Relaxed structures: PbHg6Te7

In PbHg6Te7, every Pb atom was replaced by Mg or Zn. Each began in the structure of PbHg6Te7, and the atoms and the lattice relaxed within its symmetry.

PbHg6Te7 (R3m), relaxed in r2SCAN (VASP):
{"group": "R3m", "cell": {"a": 4.663, "c": 82.885}, "sites": [["Hg", "3a", 0, 0, 0.1478], ["Hg", "3a", 0, 0, 0.2848], ["Hg", "3a", 0, 0, 0.5724], ["Hg", "3a", 0, 0, 0.7093], ["Hg", "3a", 0, 0, 0.86], ["Hg", "3a", 0, 0, 0.9972], ["Pb", "3a", 0, 0, 0.4293], ["Te", "3a", 0, 0, 0.0319], ["Te", "3a", 0, 0, 0.1823], ["Te", "3a", 0, 0, 0.3195], ["Te", "3a", 0, 0, 0.4695], ["Te", "3a", 0, 0, 0.6071], ["Te", "3a", 0, 0, 0.7443], ["Te", "3a", 0, 0, 0.8947]]}

PbHg6Te7 (R3m), relaxed in AM05 (SIESTA):
{"group": "R3m", "cell": {"a": 4.654, "c": 82.315}, "sites": [["Hg", "3a", 0, 0, 0.0028], ["Hg", "3a", 0, 0, 0.1401], ["Hg", "3a", 0, 0, 0.2904], ["Hg", "3a", 0, 0, 0.4277], ["Hg", "3a", 0, 0, 0.7152], ["Hg", "3a", 0, 0, 0.8525], ["Pb", "3a", 0, 0, 0.5705], ["Te", "3a", 0, 0, 0.1054], ["Te", "3a", 0, 0, 0.2555], ["Te", "3a", 0, 0, 0.393], ["Te", "3a", 0, 0, 0.5305], ["Te", "3a", 0, 0, 0.6805], ["Te", "3a", 0, 0, 0.8178], ["Te", "3a", 0, 0, 0.968]]}

MgHg6Te7 (R3m), relaxed in PBEsol (VASP):
{"group": "R3m", "cell": {"a": 4.609, "c": 78.652}, "sites": [["Hg", "3a", 0, 0, 0.0003], ["Hg", "3a", 0, 0, 0.1424], ["Hg", "3a", 0, 0, 0.2858], ["Hg", "3a", 0, 0, 0.5713], ["Hg", "3a", 0, 0, 0.7148], ["Hg", "3a", 0, 0, 0.8568], ["Mg", "3a", 0, 0, 0.4283], ["Te", "3a", 0, 0, 0.0361], ["Te", "3a", 0, 0, 0.1782], ["Te", "3a", 0, 0, 0.3216], ["Te", "3a", 0, 0, 0.4638], ["Te", "3a", 0, 0, 0.6071], ["Te", "3a", 0, 0, 0.7508], ["Te", "3a", 0, 0, 0.8927]]}

MgHg6Te7 (R3m), relaxed in AM05 (SIESTA):
{"group": "R3m", "cell": {"a": 4.636, "c": 79.128}, "sites": [["Hg", "3a", 0, 0, 0.0002], ["Hg", "3a", 0, 0, 0.1424], ["Hg", "3a", 0, 0, 0.2857], ["Hg", "3a", 0, 0, 0.5713], ["Hg", "3a", 0, 0, 0.7147], ["Hg", "3a", 0, 0, 0.8568], ["Mg", "3a", 0, 0, 0.4285], ["Te", "3a", 0, 0, 0.036], ["Te", "3a", 0, 0, 0.1783], ["Te", "3a", 0, 0, 0.3216], ["Te", "3a", 0, 0, 0.4641], ["Te", "3a", 0, 0, 0.6072], ["Te", "3a", 0, 0, 0.7507], ["Te", "3a", 0, 0, 0.8927]]}

ZnHg6Te7 (R3m), relaxed in PBEsol (VASP):
{"group": "R3m", "cell": {"a": 4.566, "c": 78.281}, "sites": [["Hg", "3a", 0, 0, 0.0013], ["Hg", "3a", 0, 0, 0.141], ["Hg", "3a", 0, 0, 0.2862], ["Hg", "3a", 0, 0, 0.5711], ["Hg", "3a", 0, 0, 0.7164], ["Hg", "3a", 0, 0, 0.856], ["Te", "3a", 0, 0, 0.0372], ["Te", "3a", 0, 0, 0.1769], ["Te", "3a", 0, 0, 0.3221], ["Te", "3a", 0, 0, 0.462], ["Te", "3a", 0, 0, 0.607], ["Te", "3a", 0, 0, 0.7525], ["Te", "3a", 0, 0, 0.8919], ["Zn", "3a", 0, 0, 0.4283]]}

ZnHg6Te7 (R3m), relaxed in AM05 (SIESTA):
{"group": "R3m", "cell": {"a": 4.6, "c": 78.731}, "sites": [["Hg", "3a", 0, 0, 0.0011], ["Hg", "3a", 0, 0, 0.1412], ["Hg", "3a", 0, 0, 0.2861], ["Hg", "3a", 0, 0, 0.5711], ["Hg", "3a", 0, 0, 0.7161], ["Hg", "3a", 0, 0, 0.8561], ["Te", "3a", 0, 0, 0.037], ["Te", "3a", 0, 0, 0.1771], ["Te", "3a", 0, 0, 0.322], ["Te", "3a", 0, 0, 0.4623], ["Te", "3a", 0, 0, 0.6071], ["Te", "3a", 0, 0, 0.7522], ["Te", "3a", 0, 0, 0.8921], ["Zn", "3a", 0, 0, 0.4284]]}
